Relaxed structures: Mo3Al

In Mo3Al, one Al atom in 8 was replaced by Ga or Ge. All runs used one cell of 32 atoms, in which the atoms and the lattice relaxed.

Ga substituting for Al in Mo3Al (Pm-3n), 1 in 8, relaxed in PBE (GPAW):
{"group": "Im-3", "cell": {"a": 9.931}, "sites": [["Al", "6b", 0, 0, 0.5], ["Al", "8c", 0.25, 0.25, 0.25], ["Ga", "2a", 0, 0, 0], ["Mo", "24g", 0, 0.1251, 0.2502], ["Mo", "24g", 0, 0.3751, 0.2502]]}

Ge substituting for Al in Mo3Al (Pm-3n), 1 in 8, relaxed in PBE (GPAW):
{"group": "Im-3", "cell": {"a": 9.93}, "sites": [["Al", "6b", 0, 0, 0.5], ["Al", "8c", 0.25, 0.25, 0.25], ["Ge", "2a", 0, 0, 0], ["Mo", "24g", 0, 0.1252, 0.25], ["Mo", "24g", 0, 0.3752, 0.2504]]}
